Monoclinic NiSe4S2F2 from first principles

NiSe4S2F2 was modelled from NiS6F2 (P-1) by replacing 66.7% of the S by Se in an ordered pattern.

VASP relaxed the cell in rev-vdW-DF2, with PBE PAW potentials (F, S, Ni, Se), a 520 eV cutoff, Gaussian smearing of 0.1 eV. That geometry also served for the hybrid HSE06 (VASP) and r2SCAN+rVV10 (VASP).

Computing times, on virtual CPUs of a shared Intel Xeon server
Method | k-points | One run
rev-vdW-DF2 (VASP) | 9×5×5 | 2.9 min on 16 CPUs
r2SCAN+rVV10 (VASP) | 9×5×5 | 7.8 min on 6 CPUs
HSE06 (VASP) | 5×3×3 | 12 min on 16 CPUs
N12-SX (VASP) | 5×3×3 | 12 min on 16 CPUs
One run is the wall time to compute the 9-atom cell from scratch, at fixed geometry with those k-points, plus any analysis of its bands, orbitals and charges, which differs between methods. Semilocal runs correct the energies, forces and stresses of HSE06 (VASP) and N12-SX (VASP) for a coarse k-mesh, and a single run's time leaves them out.

The properties listed below are for a state with no moment on Ni. The formation energy's elemental references include the S8 molecule. The HSE06 k-mesh is coarse, which can put its gap about 0.05 eV off.

The crystal is monoclinic (Cm). Its primitive cell in POSCAR format:
NiSe4S2F2
1.0
4.053 0.0462 0.4423
1.049 6.9827 0.0872
2.1986 2.6706 6.7304
F S Se Ni
2 2 4 1
Direct
0.1563 0.8462 0.8389
0.8414 0.1611 0.1538
0.0914 0.4734 0.2255
0.7903 0.7745 0.5266
0.9112 0.5365 0.7839
0.2578 0.7671 0.2329
0.725 0.2255 0.7745
0.2315 0.2161 0.4635
0.9951 0.9997 0.0003

Its rev-vdW-DF2 energy of mixing from NiS6F2 and NiSe6F2 in the P-1 structure is +10 meV/atom.

Property | rev-vdW-DF2 | HSE06 | r2SCAN+rVV10
Band gap (eV) | 0.53 | 2.04 | 0.82
Formation energy (eV/atom) | −0.515 | n/a | n/a
Volume per atom (Å³) | 20.41 | n/a | n/a
Harmonic-mean electron mass (m_e) | 1.060 | n/a | 1.180
Harmonic-mean hole mass (m_e) | 0.86 | n/a | 0.91

In rev-vdW-DF2 the gap is indirect; the valence edge is mainly Se p, Ni d and S p; the conduction edge is mainly Ni d and Se p. In Quantum ESPRESSO, rev-vdW-DF2 gives a band gap of 0.65 eV. Local-orbital LDA in the program SIESTA disagrees on the volume per atom, giving 18.42 Å³.